Relaxed structures: Ta2W3N5

The amount of C in Ta2W3N5 was varied, by putting it in place of one N atom (next to 6 Ta) in cells of 30 and 10 atoms. In each cell the atoms and the lattice relaxed.

C substituting for N (next to 6 Ta) in Ta2W3N5 (P-6m2), 6.67% C, relaxed in PBE (VASP):
{"group": "P-62m", "cell": {"a": 5.044, "c": 14.479}, "sites": [["C", "1a", 0, 0, 0], ["N", "2c", "1/3", "2/3", 0], ["N", "2e", 0, 0, 0.2022], ["N", "2e", 0, 0, 0.3971], ["N", "4h", "1/3", "2/3", 0.2031], ["N", "4h", "1/3", "2/3", 0.3974], ["Ta", "6i", 0, 0.333, 0.1004], ["W", "3g", 0, 0.3331, 0.5], ["W", "6i", 0, 0.3337, 0.301]]}

C substituting for N (next to 6 Ta) in Ta2W3N5 (P-6m2), 20% C, relaxed in PBE (VASP):
10
Lattice="2.9295 0 0 -1.4647 2.537 0 0 0 14.4355" pbc="T T T"
C 1.465 0.846 0
Ta 0 0 1.441
N 1.465 0.846 3.006
W 0 0 4.365
N 1.465 0.846 5.783
W 0 0 7.218
N 1.465 0.846 8.653
W 0 0 10.071
N 1.465 0.846 11.43
Ta 0 0 12.994
